Relaxed structures: ZrPI

The amount of Te in a sheet of ZrPI was varied, by putting it in place of one I atom in cells of 48, 27 and 12 atoms. In each cell the atoms and the in-plane lattice relaxed.

A sheet of ZrPI, relaxed in r2SCAN (our DFT code):
3
Lattice="3.9196 0 0 -1.9598 3.3945 0 0 0 16.2937" pbc="T T F"
I 0 2.263 6.512
Zr 1.96 1.131 8.599
P 0 0 9.741

A sheet of ZrPI, relaxed in PBE (Quantum ESPRESSO):
3
Lattice="3.9066 0 0 -1.9533 3.3832 0 0 0 16.2937" pbc="T T F"
I 0 2.255 6.502
Zr 1.953 1.128 8.592
P 0 0 9.757

A sheet of ZrPI, relaxed in r2SCAN+rVV10 (our DFT code):
3
Lattice="3.8977 0 0 -1.9488 3.3755 0 0 0 16.2937" pbc="T T F"
I 0 2.25 6.508
Zr 1.949 1.125 8.593
P 0 0 9.751

Te substituting for I in a sheet of ZrPI, 6.25% Te, relaxed in r2SCAN (our DFT code):
48
Lattice="15.6344 0 0 -7.8172 13.5398 0 0 0 16.2937" pbc="T T F"
I 3.891 2.261 6.511
I 7.817 2.263 6.495
I 11.744 2.261 6.511
I -1.949 5.624 6.511
I 1.949 5.624 6.511
I 5.861 5.64 6.504
I 9.774 5.64 6.504
I -3.914 9.023 6.495
I 0 9.02 6.491
I 3.914 9.023 6.495
I 7.817 9.029 6.504
I -5.875 12.425 6.511
I -1.96 12.415 6.491
I 1.96 12.415 6.491
I 5.875 12.425 6.511
Te 0 2.257 6.601
Zr 5.853 1.126 8.584
Zr 9.781 1.126 8.584
Zr 1.905 1.157 8.598
Zr 13.73 1.157 8.598
Zr 0 4.456 8.598
Zr 3.915 4.517 8.605
Zr 7.817 4.511 8.595
Zr 11.719 4.517 8.605
Zr -1.948 7.891 8.584
Zr 1.948 7.891 8.584
Zr 5.861 7.899 8.595
Zr 9.773 7.899 8.595
Zr -3.912 11.293 8.584
Zr 0 11.283 8.581
Zr 3.912 11.293 8.584
Zr 7.817 11.275 8.605
P 5.868 3.38 9.748
P 9.767 3.38 9.748
P -3.906 6.777 9.748
P 0 6.775 9.742
P 3.906 6.777 9.748
P 7.817 6.77 9.743
P -5.856 10.153 9.748
P -1.953 10.156 9.731
P 1.953 10.156 9.731
P 5.856 10.153 9.748
P -3.904 13.537 9.742
P 0 13.538 9.731
P 3.904 13.537 9.742
P 1.978 3.399 9.785
P 13.656 3.399 9.785
P 7.817 13.512 9.785

Te substituting for I in a sheet of ZrPI, 6.25% Te, relaxed in PBEsol (our DFT code):
48
Lattice="15.2908 0 0 -7.6454 13.2423 0 0 0 16.2937" pbc="T T F"
I 3.8 2.213 6.515
I 7.645 2.214 6.497
I 11.491 2.213 6.515
I -1.905 5.495 6.515
I 1.905 5.495 6.515
I 5.732 5.517 6.509
I 9.558 5.517 6.509
I -3.829 8.825 6.497
I 0 8.82 6.487
I 3.829 8.825 6.497
I 7.645 8.83 6.509
I -1.918 12.143 6.487
I 1.918 12.143 6.487
I -5.75 12.156 6.515
I 5.75 12.156 6.515
Te 0 2.207 6.571
Zr 0 11.035 8.549
Zr 1.865 1.13 8.572
Zr 5.724 1.102 8.555
Zr 9.566 1.102 8.555
Zr 13.426 1.13 8.572
Zr 0 4.36 8.572
Zr 3.827 4.416 8.584
Zr 7.645 4.413 8.573
Zr 11.464 4.416 8.584
Zr -1.905 7.717 8.555
Zr 1.905 7.717 8.555
Zr 5.733 7.725 8.573
Zr 9.558 7.725 8.573
Zr -3.826 11.044 8.555
Zr 3.826 11.044 8.555
Zr 7.645 11.031 8.584
P 1.933 3.323 9.811
P 5.739 3.302 9.775
P 9.552 3.302 9.775
P 13.358 3.323 9.811
P -3.818 6.63 9.775
P 0 6.625 9.766
P 3.818 6.63 9.775
P 7.645 6.621 9.775
P -5.724 9.931 9.775
P -1.909 9.933 9.754
P 1.909 9.933 9.754
P 5.724 9.931 9.775
P -3.819 13.24 9.766
P 0 13.239 9.754
P 3.819 13.24 9.766
P 7.645 13.217 9.811

Te substituting for I in a sheet of ZrPI, 6.25% Te, relaxed in r2SCAN+rVV10 (our DFT code):
48
Lattice="15.5436 0 0 -7.7718 13.4612 0 0 0 16.2937" pbc="T T F"
I 3.868 2.248 6.507
I 7.772 2.25 6.491
I 11.675 2.248 6.507
I -1.938 5.591 6.507
I 1.938 5.591 6.507
I 5.827 5.608 6.501
I 9.717 5.608 6.501
I -3.891 8.971 6.491
I 0 8.967 6.486
I 3.891 8.971 6.491
I 7.772 8.976 6.501
I -1.949 12.343 6.486
I 1.949 12.343 6.486
I -5.841 12.353 6.507
I 5.841 12.353 6.507
Te 0 2.244 6.589
Zr 1.894 1.15 8.591
Zr 5.819 1.12 8.578
Zr 9.724 1.12 8.578
Zr 13.649 1.15 8.591
Zr 0 4.431 8.591
Zr 3.891 4.49 8.6
Zr 7.772 4.485 8.591
Zr 11.652 4.49 8.6
Zr -1.937 7.845 8.578
Zr 1.937 7.845 8.578
Zr 5.827 7.853 8.591
Zr 9.716 7.853 8.591
Zr -3.889 11.227 8.578
Zr 0 11.218 8.575
Zr 3.889 11.227 8.578
Zr 7.772 11.211 8.6
P -1.941 10.097 9.741
P 1.941 10.097 9.741
P 0 13.459 9.741
P 1.965 3.378 9.794
P 5.834 3.359 9.758
P 9.71 3.359 9.758
P 13.578 3.378 9.794
P -3.883 6.738 9.758
P 0 6.736 9.751
P 3.883 6.738 9.758
P 7.772 6.731 9.755
P -5.821 10.095 9.758
P 5.821 10.095 9.758
P 7.772 13.435 9.794
P -3.882 13.459 9.751
P 3.882 13.459 9.751

Te substituting for I in a sheet of ZrPI, 11.1% Te, relaxed in r2SCAN (our DFT code):
27
Lattice="11.6972 0 0 -5.8486 10.1301 0 0 0 16.2937" pbc="T T F"
I 3.881 2.256 6.497
I 7.816 2.256 6.497
I -1.944 5.61 6.497
I 1.944 5.61 6.497
I 5.849 5.628 6.501
I -3.912 9.018 6.497
I 0 9.005 6.479
I 3.912 9.018 6.497
Te 0 2.251 6.589
Zr 1.908 1.149 8.59
Zr 5.849 1.123 8.572
Zr 9.789 1.149 8.59
Zr 0 4.454 8.59
Zr 3.905 4.506 8.601
Zr 7.792 4.506 8.601
Zr -1.947 7.88 8.572
Zr 1.947 7.88 8.572
Zr 5.849 7.872 8.601
P 0 6.766 9.741
P -1.938 10.124 9.741
P 1.938 10.124 9.741
P 1.971 3.389 9.782
P 5.849 3.368 9.751
P 9.726 3.389 9.782
P -3.892 6.758 9.751
P 3.892 6.758 9.751
P 5.849 10.106 9.782

Te substituting for I in a sheet of ZrPI, 11.1% Te, relaxed in PBEsol (our DFT code):
27
Lattice="11.4371 0 0 -5.7186 9.9048 0 0 0 16.2937" pbc="T T F"
I 3.791 2.207 6.502
I 7.647 2.207 6.502
I -1.901 5.481 6.502
I 1.901 5.481 6.502
I 5.719 5.503 6.502
I -3.829 8.82 6.502
I 0 8.804 6.475
I 3.829 8.82 6.502
Te 0 2.201 6.56
Zr 5.719 1.101 8.543
Zr -1.907 7.704 8.543
Zr 1.906 7.704 8.543
Zr 1.869 1.122 8.564
Zr 9.568 1.122 8.564
Zr 0 4.359 8.564
Zr 3.817 4.405 8.58
Zr 7.62 4.405 8.58
Zr 5.719 7.698 8.58
P 1.925 3.312 9.806
P 5.719 3.291 9.779
P 9.512 3.312 9.806
P -3.803 6.609 9.779
P 0 6.616 9.764
P 3.803 6.609 9.779
P -1.896 9.899 9.764
P 1.896 9.899 9.764
P 5.719 9.883 9.806

Te substituting for I in a sheet of ZrPI, 11.1% Te, relaxed in r2SCAN+rVV10 (our DFT code):
27
Lattice="11.6286 0 0 -5.8143 10.0707 0 0 0 16.2937" pbc="T T F"
I 3.859 2.242 6.494
I 7.77 2.242 6.494
I -1.933 5.577 6.494
I 1.933 5.577 6.494
I 5.814 5.595 6.497
I -3.889 8.965 6.494
I 0 8.952 6.475
I 3.889 8.965 6.494
Te 0 2.238 6.578
Zr 1.898 1.142 8.583
Zr 5.814 1.117 8.566
Zr 9.731 1.142 8.583
Zr 0 4.429 8.583
Zr 3.881 4.479 8.597
Zr 7.747 4.479 8.597
Zr -1.937 7.834 8.566
Zr 1.937 7.834 8.566
Zr 5.814 7.827 8.597
P 5.814 3.348 9.762
P 1.958 3.368 9.792
P 9.671 3.368 9.792
P -3.869 6.718 9.762
P 0 6.726 9.75
P 3.869 6.718 9.762
P 5.814 10.048 9.792
P -1.928 10.065 9.75
P 1.928 10.065 9.75

Te substituting for I in a sheet of ZrPI, 25% Te, relaxed in r2SCAN (our DFT code):
12
Lattice="7.737 0 0 -3.8685 6.7005 0 0 0 16.2937" pbc="T T F"
Te 0 2.233 6.55
I 3.869 2.234 6.475
I -1.934 5.584 6.475
I 1.934 5.584 6.475
Zr 1.908 1.132 8.567
Zr 5.829 1.132 8.567
Zr 0 4.436 8.567
Zr 3.869 4.467 8.596
P 3.869 0 9.781
P 1.946 3.357 9.784
P 5.791 3.357 9.784
P 3.869 6.686 9.784

Te substituting for I in a sheet of ZrPI, 25% Te, relaxed in PBEsol (our DFT code):
12
Lattice="7.5572 0 0 -3.7786 6.5447 0 0 0 16.2937" pbc="T T F"
Te 0 2.182 6.52
I 3.779 2.184 6.478
I -1.891 5.453 6.478
I 1.891 5.453 6.478
Zr 1.866 1.104 8.542
Zr 5.691 1.104 8.542
Zr 0 4.336 8.542
Zr 3.779 4.363 8.576
P 3.779 0 9.81
P 1.897 3.277 9.813
P 5.66 3.277 9.813
P 3.779 6.536 9.813

Te substituting for I in a sheet of ZrPI, 25% Te, relaxed in PBE (Quantum ESPRESSO):
12
Lattice="7.6984 0 0 -3.8492 6.667 0 0 0 16.2937" pbc="T T F"
Te 0 2.222 6.522
I 3.849 2.223 6.464
I -1.925 5.555 6.464
I 1.925 5.555 6.464
Zr 1.898 1.126 8.561
Zr 5.8 1.126 8.561
Zr 0 4.414 8.561
Zr 3.849 4.445 8.592
P 3.849 0 9.8
P 1.935 3.34 9.805
P 5.763 3.34 9.805
P 3.849 6.655 9.805

Te substituting for I in a sheet of ZrPI, 25% Te, relaxed in r2SCAN+rVV10 (our DFT code):
12
Lattice="7.6914 0 0 -3.8457 6.6609 0 0 0 16.2937" pbc="T T F"
Te 0 2.22 6.538
I 3.846 2.221 6.471
I -1.923 5.55 6.471
I 1.923 5.55 6.471
Zr 1.896 1.126 8.561
Zr 5.795 1.126 8.561
Zr 0 4.41 8.561
Zr 3.846 4.441 8.593
P 3.846 0 9.79
P 1.934 3.337 9.796
P 5.758 3.337 9.796
P 3.846 6.648 9.796
